Relaxed structures: Cd2AsI

In Cd2AsI, every I atom was replaced by Cl or Br. Each began in the structure of Cd2AsI, and the atoms and the lattice relaxed within its symmetry.

Cd2AsBr (R3m), held on the lattice of Cd2AsI, relaxed in PBE+D3(BJ) (VASP):
{"group": "R3m", "cell": {"a": 4.506, "c": 22.505}, "sites": [["As", "3a", 0, 0, 0.1176], ["Br", "3a", 0, 0, 0.6241], ["Cd", "3a", 0, 0, 0.2316], ["Cd", "3a", 0, 0, 0.7768]]}
